Computed properties of Sn2SiGeS4Se4 (C2)

Sn2SiGeS4Se4 was modelled from SnGeS2Se2 (C2; itself made from GeSe2 by substitution) by replacing 50% of the Ge by Si in an ordered pattern.

How was it computed?
PBEsol: plane-wave DFT (VASP), gave the structure
PBE0@PBE: hybrid DFT (GPAW), at the PBEsol geometry
MACE-MPA-0: machine-learned potential, relaxed for itself

Computing times, on virtual CPUs of a shared Intel Xeon server
Method | k-points | One run
PBEsol (VASP) | 4×4×3 | not given
GLLB-SC (GPAW) | 4×4×3 | 3 min on 2 CPUs
PBE0@PBE (GPAW) | 3×3×2 | 1.9 min on 4 CPUs
MACE-MPA-0 | n/a | under 1 s on 1 CPU
One run is the wall time to compute the 12-atom cell from scratch, at fixed geometry with those k-points, plus any analysis of its bands, orbitals and charges, which differs between methods.

The PBE0@PBE k-mesh misses a band edge, which was reached by a step of 0.22 eV along the PBEsol bands. The formation energy's elemental references include the S8 molecule.

Where are the atoms?
The crystal is monoclinic (C2). Its primitive cell in fractional coordinates:
a, b, c = 6.311, 6.311, 8.167 Å; α, β, γ = 88.72°, 88.72°, 98.7°
S 0.3385 0.109 0.0072
S 0.8562 0.6094 0.5049
S 0.3906 0.1438 0.4951
S 0.891 0.6615 0.9928
Si 0.0028 0.9972 0
Ge 0.5048 0.4952 0.5
Se 0.3566 0.5995 0.7484
Se 0.8616 0.1018 0.2393
Se 0.8982 0.1384 0.7607
Se 0.4005 0.6434 0.2516
Sn 0.4977 0.9986 0.7533
Sn 0.0014 0.5023 0.2467

What does the calculation predict?
Method | Band gap (eV) | Formation energy (eV/atom) | Volume per atom (Å³) | Mean static permittivity
PBEsol | 1.57 | −0.356 | 26.78 | 10.5
PBE0@PBE | 3.25 | n/a | n/a | n/a
MACE-MPA-0 | n/a | −0.372 | 28.63 | n/a

In PBEsol the gap is indirect; the valence edge is mainly Se p and S p; the conduction edge is mainly Se p, Sn s and S p.

What is known of its stability?
At 0 K, PBEsol finds no imaginary vibration at the zone centre.